Crystal record: AlSbGa2Se4Te2 (R3m)

This crystal was derived from InGaSe2Te (Cm; itself made from In2Se3 by substitution) by replacing In by Al, then making a 1 + 1 superlattice of Al and Sb (0001) planes (on the ordered crystal's own axes).

Method
Structure relaxed by HSE06+D3 in the program VASP. Relaxed separately: r2SCAN+D3(BJ) (VASP) and the machine-learned potential PET-OMAD-S+D3(BJ).

Computing times, on virtual CPUs of a shared Intel Xeon server
Method | k-points | One run
HSE06+D3 (VASP) | 3×3×3 | 6.7 min on 8 CPUs
r2SCAN+D3(BJ) (VASP) | 7×7×7 | 2.1 min on 4 CPUs
r2SCAN (VASP) | 7×7×7 | 25 min on 2 CPUs
B3LYP (VASP) | 4×4×4 | 10 min on 16 CPUs
PET-OMAD-S+D3(BJ) | n/a | under 1 s on 1 CPU
One run is the wall time to compute the 10-atom cell from scratch, at fixed geometry with those k-points, plus any analysis of its bands, orbitals and charges, which differs between methods. Semilocal runs correct the energies, forces and stresses of HSE06+D3 (VASP) for a coarse k-mesh, and a single run's time leaves them out.

A machine-learned potential finds that this structure, once disturbed, distorts and gains at least 6 meV per atom. Spin-orbit coupling is left out of the properties listed below, though the crystal holds Sb and Te. HSE06+D3 (VASP): In tests on layered crystals, this functional mostly had a layer's own lattice within 1%, but put the layers 2 to 3% too far apart. The HSE06+D3 k-mesh is coarse, which can put its gap about 0.1 eV off.

Structure
The crystal is trigonal (R3m). Its primitive cell in extended XYZ format, in Å:
10
Lattice="3.912 0 0 -1.956 3.3879 0 -1.956 -1.1293 20.1359" pbc="T T T"
Ga 1.956 0.226 7.898
Ga 0 1.355 17.635
Se 0 1.355 6.842
Se 0 -0.903 16.595
Se 1.956 0.226 3.653
Se 0 1.355 13.301
Sb 0 1.355 2.062
Al -1.956 2.484 12.126
Te 1.956 2.484 0.047
Te 1.956 0.226 10.452

Stability
At 0 K, PET-OMAD-S+D3(BJ) finds a vibration that is very soft or unstable.

Properties
Method | Band gap (eV) | Formation energy (eV/atom) | Volume per atom (Å³)
HSE06+D3 | 0.48 | n/a | 26.69
r2SCAN+D3(BJ) | 0.22 | −0.460 | 26.47
PET-OMAD-S+D3(BJ) | n/a | −0.344 | 24.79

The hybrid B3LYP in the program VASP disagrees on the band gap, giving 0.82 eV.